Relaxed structures: In6TeSe2S3

A uniaxial stress strained In6TeSe2S3 along [100]. Positive strain is tensile. Indices refer to the conventional cell of the ordered crystal (Cm). On the hexagonal axes of the simpler crystal in which Te and Se aren't told apart, [100] is of the type <10-10>. The atoms and the rest of the lattice relaxed, so that the only stress is the imposed one.

In6TeSe2S3 (Cm), -1.2% uniaxial strain along [100], relaxed in PBE+D3(BJ):
{"group": "Cm", "cell": {"a": 6.861, "b": 12.067, "c": 8.621, "beta": 105.47}, "sites": [["In", "2a", 0.0005, 0, 0.9927], ["In", "2a", 0.1205, 0, 0.3288], ["In", "4b", 0.1065, 0.3286, 0.3282], ["In", "4b", 0.4963, 0.168, 0.9921], ["S", "2a", 0.1182, 0.5, 0.861], ["S", "4b", 0.1167, 0.1669, 0.8546], ["Se", "4b", 0.3296, 0.1667, 0.4888], ["Te", "2a", 0.3358, 0.5, 0.5094]]}

In6TeSe2S3 (Cm), -2.4% uniaxial strain along [100], relaxed in PBE+D3(BJ):
{"group": "Cm", "cell": {"a": 6.778, "b": 12.115, "c": 8.653, "beta": 105.62}, "sites": [["In", "2a", 0.0004, 0, 0.0066], ["In", "2a", 0.3772, 0.5, 0.6716], ["In", "4b", 0.0041, 0.3322, 0.0073], ["In", "4b", 0.3906, 0.1712, 0.6723], ["S", "2a", 0.3859, 0, 0.1397], ["S", "4b", 0.3873, 0.3331, 0.1453], ["Se", "4b", 0.1688, 0.3333, 0.5113], ["Te", "2a", 0.1621, 0, 0.49]]}

In6TeSe2S3 (Cm), -3.6% uniaxial strain along [100], relaxed in PBE+D3(BJ):
{"group": "Cm", "cell": {"a": 6.695, "b": 12.167, "c": 8.685, "beta": 105.81}, "sites": [["In", "2a", 0.1254, 0, 0.3278], ["In", "2a", 0.4982, 0.5, 0.9938], ["In", "4b", 0.1131, 0.3291, 0.3272], ["In", "4b", 0.4949, 0.1677, 0.9933], ["S", "2a", 0.1093, 0.5, 0.8596], ["S", "4b", 0.1081, 0.1669, 0.8549], ["Se", "4b", 0.3336, "1/6", 0.4883], ["Te", "2a", 0.3408, 0.5, 0.5107]]}

In6TeSe2S3 (Cm), -3.6% uniaxial strain along [100], other dimensions held, relaxed in PBE+D3(BJ):
{"group": "Cm", "cell": {"a": 6.695, "b": 12.025, "c": 8.568, "beta": 104.94}, "sites": [["In", "2a", 0.3765, 0.5, 0.6714], ["In", "2a", 0.4991, 0.5, 0.0073], ["In", "4b", 0.0036, 0.3318, 0.0076], ["In", "4b", 0.3906, 0.1715, 0.6718], ["S", "2a", 0.3851, 0, 0.1423], ["S", "4b", 0.3865, 0.3331, 0.1493], ["Se", "4b", 0.1703, 0.3334, 0.5073], ["Te", "2a", 0.1643, 0, 0.4876]]}
